Relaxed structures: Zr3Nb3Ir2

In Zr3Nb3Ir2, every Nb atom was replaced by V, Ta or W. Each began in the structure of Zr3Nb3Ir2, and the atoms and the lattice relaxed within its symmetry.

Zr3V3Ir2 (Pmm2), relaxed in PBEsol:
{"group": "Pmm2", "cell": {"a": 5.005, "b": 5.159, "c": 5.016}, "sites": [["Ir", "1b", 0, 0.5, 0.7432], ["Ir", "1c", 0.5, 0, 0.2543], ["V", "1a", 0, 0, 0.495], ["V", "2f", 0.2459, 0.5, 0.2517], ["Zr", "1a", 0, 0, 0.0093], ["Zr", "2h", 0.5, 0.2541, 0.7461]]}

Zr3V3Ir2 (Pmm2), relaxed in HSE06 (doubtful: differences from other cells or methods may come from unequal k-meshes, smearings or other settings):
{"group": "Pmm2", "cell": {"a": 4.993, "b": 5.282, "c": 4.99}, "sites": [["Ir", "1b", 0, 0.5, 0.7437], ["Ir", "1c", 0.5, 0, 0.2567], ["V", "1a", 0, 0, 0.495], ["V", "2f", 0.2427, 0.5, 0.2515], ["Zr", "1a", 0, 0, 0.0082], ["Zr", "2h", 0.5, 0.2558, 0.7453]]}

Zr3Ta3Ir2 (Pmm2), relaxed in PBEsol:
{"group": "Pmm2", "cell": {"a": 5.203, "b": 5.224, "c": 5.238}, "sites": [["Ir", "1b", 0, 0.5, 0.7449], ["Ir", "1c", 0.5, 0, 0.2549], ["Ta", "1a", 0, 0, 0.5065], ["Ta", "2h", 0.5, 0.2487, 0.7483], ["Zr", "1a", 0, 0, 0.9992], ["Zr", "2f", 0.2519, 0.5, 0.2503]]}

Zr3Ta3Ir2 (Pmm2), relaxed in HSE06 (doubtful: differences from other cells or methods may come from unequal k-meshes, smearings or other settings):
{"group": "Pmm2", "cell": {"a": 5.242, "b": 5.245, "c": 5.264}, "sites": [["Ir", "1b", 0, 0.5, 0.7443], ["Ir", "1c", 0.5, 0, 0.2558], ["Ta", "1a", 0, 0, 0.4932], ["Ta", "2f", 0.2486, 0.5, 0.2518], ["Zr", "1a", 0, 0, 0.0008], ["Zr", "2h", 0.5, 0.2513, 0.7498]]}

Zr3W3Ir2 (Pmm2), relaxed in PBEsol:
{"group": "Pmm2", "cell": {"a": 5.126, "b": 5.146, "c": 5.152}, "sites": [["Ir", "1b", 0, 0.5, 0.7487], ["Ir", "1c", 0.5, 0, 0.251], ["W", "1a", 0, 0, 0.5075], ["W", "2h", 0.5, 0.2496, 0.7463], ["Zr", "1a", 0, 0, 0.0001], ["Zr", "2f", 0.2535, 0.5, 0.2514]]}

Zr3W3Ir2 (Pmm2), relaxed in HSE06 (doubtful: differences from other cells or methods may come from unequal k-meshes, smearings or other settings):
{"group": "Pmm2", "cell": {"a": 5.148, "b": 5.16, "c": 5.165}, "sites": [["Ir", "1b", 0, 0.5, 0.7483], ["Ir", "1c", 0.5, 0, 0.2495], ["W", "1a", 0, 0, 0.5107], ["W", "2h", 0.5, 0.25, 0.7456], ["Zr", "1a", 0, 0, 0.0018], ["Zr", "2f", 0.2547, 0.5, 0.2505]]}

Zr3W3Ir2 (Pmm2), held on the lattice of Zr3Nb3Ir2, relaxed in r2SCAN:
{"group": "Pmm2", "cell": {"a": 5.229, "b": 5.311, "c": 5.267}, "sites": [["Ir", "1b", 0, 0.5, 0.7486], ["Ir", "1c", 0.5, 0, 0.2515], ["W", "1a", 0, 0, 0.4929], ["W", "2f", 0.2496, 0.5, 0.2542], ["Zr", "1a", 0, 0, 0.0007], ["Zr", "2h", 0.5, 0.2541, 0.7476]]}

Zr3W3Ir2 (Pmm2), held on the lattice of Zr3Nb3Ir2, relaxed in PBEsol:
{"group": "Pmm2", "cell": {"a": 5.195, "b": 5.254, "c": 5.222}, "sites": [["Ir", "1b", 0, 0.5, 0.7485], ["Ir", "1c", 0.5, 0, 0.2516], ["W", "1a", 0, 0, 0.4932], ["W", "2f", 0.2496, 0.5, 0.2538], ["Zr", "1a", 0, 0, 0.0006], ["Zr", "2h", 0.5, 0.2537, 0.748]]}

Zr3W3Ir2 (Pmm2), held on the lattice of Zr3Nb3Ir2, relaxed in HSE06 (doubtful: differences from other cells or methods may come from unequal k-meshes, smearings or other settings):
{"group": "Pmm2", "cell": {"a": 5.188, "b": 5.318, "c": 5.248}, "sites": [["Ir", "1b", 0, 0.5, 0.7492], ["Ir", "1c", 0.5, 0, 0.2528], ["W", "1a", 0, 0, 0.4899], ["W", "2f", 0.2503, 0.5, 0.2543], ["Zr", "1a", 0, 0, 0.9987], ["Zr", "2h", 0.5, 0.2551, 0.7491]]}
